Computed properties of WZr3S8 (Imm2)

WZr3S8 was built from WMo3S8 (Imm2; itself made from MoS2 by substitution) by replacing Mo by Zr.

How was it computed?
Structure relaxed by PBE+D3(BJ) in the program VASP.

Computing times, on virtual CPUs of a shared server
Method | k-points | One run
PBE+D3(BJ) (VASP) | 11×11×11 | 3.6 min on 12 CPUs
One run is the wall time to compute the 12-atom cell from scratch, at fixed geometry with those k-points, plus any analysis of its bands, orbitals and charges, which differs between methods.

The density of states is a broadened average over interpolated bands, and can be 20% or more from the value at the Fermi level itself. The formation energy's elemental references include the S8 molecule.

What does the calculation predict?
Property | PBE+D3(BJ)
Formation energy (eV/atom) | −1.270
Volume per atom (Å³) | 20.33
Density of states within 0.4 eV of E_F (states/eV per atom) | 0.37

It has no band gap in PBE+D3(BJ), and the states at the Fermi level are mainly W d, S p and Zr d.

Where are the atoms?
data_WZr3S8
_symmetry_space_group_name_H-M 'Imm2'
_symmetry_Int_Tables_number 44
_cell_length_a 3.421
_cell_length_b 23.753
_cell_length_c 6.006
_cell_angle_alpha 90
_cell_angle_beta 90
_cell_angle_gamma 90
loop_
_atom_site_label
_atom_site_fract_x
_atom_site_fract_y
_atom_site_fract_z
S1 0 0.4345 0.3523
S2 0 0.1809 0.653
S3 0 0.3149 0.6782
S4 0 0.0635 0.3134
Zr1 0 0.2571 0.334
Zr2 0 0 0.6727
W1 0.5 0 0.1654